Crystal record: CdAu3P6 (C2)

CdAu3P6 was modelled from Au2P3 (C2/m) by replacing 25% of the Au by Cd in an ordered pattern.

Method
PBEsol: plane-wave DFT (GPAW), gave the structure
SevenNet-l3i5: machine-learned potential, relaxed for itself

Computing times, on virtual CPUs of a shared server
Method | k-points | One run
PBEsol (GPAW) | 6×6×7 | 3.4 min on 6 CPUs
SevenNet-l3i5 | n/a | under 1 s on 1 CPU
One run is the wall time to compute the 10-atom cell from scratch, at fixed geometry with those k-points, plus any analysis of its bands, orbitals and charges, which differs between methods.

The density of states is a broadened average over interpolated bands, and can be 20% or more from the value at the Fermi level itself. The formation energy's elemental references include orthorhombic P.

Structure
data_CdAu3P6
_symmetry_space_group_name_H-M 'C2'
_symmetry_Int_Tables_number 5
_cell_length_a 5.972
_cell_length_b 14.614
_cell_length_c 4.73
_cell_angle_alpha 90
_cell_angle_beta 111.95
_cell_angle_gamma 90
loop_
_atom_site_label
_atom_site_fract_x
_atom_site_fract_y
_atom_site_fract_z
P1 0.3126 0.0042 0.5041
P2 0.1815 0.6208 0.1846
P3 0.1696 0.3821 0.2023
Cd1 0 0.8792 0
Au1 0 0.1079 0
Au2 0.2474 0.2494 0.501

Stability
At 0 K, SevenNet-l3i5 finds a vibration that is very soft or unstable.

Properties
Method | Formation energy (eV/atom) | Volume per atom (Å³) | Bulk modulus (GPa) | Density of states within 0.4 eV of E_F (states/eV per atom)
PBEsol | −0.067 | 19.14 | n/a | 0.28
SevenNet-l3i5 | −0.124 | 20.15 | 66 | n/a

It has no band gap in PBEsol, and the states at the Fermi level are mainly P p, Au d and P s.